Crystal record: GeSi11 (C2)

The starting structure is that of Si (Fd-3m), with 1/12 of the Si replaced by Ge in one ordered arrangement.

r2SCAN: meta-GGA DFT (VASP), gave the structure
HSE06@PBE: hybrid DFT (GPAW), at the r2SCAN geometry
LDA: plane-wave DFT (VASP), relaxed for itself

Computing times, on virtual CPUs of a shared server
Method | k-points | One run
r2SCAN (VASP) | 6×6×4 | not given
r2SCAN (GPAW) | 6×6×4 | 3.7 min on 8 CPUs
LDA (VASP) | 6×6×4 | not given
SCAN (GPAW) | 6×6×4 | 5.1 min on 8 CPUs
HSE06@PBE (GPAW) | 3×3×2 | 97 s on 2 CPUs
One run is the wall time to compute the 12-atom cell from scratch, at fixed geometry with those k-points, plus any analysis of its bands, orbitals and charges, which differs between methods.

The HSE06@PBE k-mesh misses a band edge, which was reached by a step of 0.15 eV along the r2SCAN bands.

Property | r2SCAN | HSE06@PBE | LDA
Band gap (eV) | 0.77 | 1.13 | 0.44
Formation energy (eV/atom) | 0.003 | n/a | 0.002
Volume per atom (Å³) | 20.31 | n/a | 19.99
Harmonic-mean hole mass (m_e) | 0.21 | n/a | 0.21
Highest TO phonon at Γ (cm⁻¹) | n/a | n/a | 507

In r2SCAN the gap is indirect; the valence edge is mainly Si p; the conduction edge is mainly Si s and Si p. The tight-binding model GFN1-xTB disagrees on the volume per atom, giving 22.18 Å³.

At 0 K, LDA finds no imaginary vibration at the zone centre.

The crystal is monoclinic (C2). Its primitive cell in fractional coordinates:
a, b, c = 6.682, 6.682, 7.718 Å; α, β, γ = 106.78°, 106.78°, 48.19°
Si 0.2464 0.7531 0.2468
Si 0.5822 0.0841 0.9168
Si 0.8329 0.8331 0.1655
Si 0.2469 0.7536 0.7532
Si 0.4997 0.5003 0
Si 0.9232 0.4145 0.5847
Si 0.1669 0.1671 0.8345
Si 0.5855 0.0768 0.4153
Si 0.8334 0.8331 0.6676
Si 0.9159 0.4178 0.0832
Si 0.1669 0.1666 0.3324
Ge 0.5002 0.4998 0.5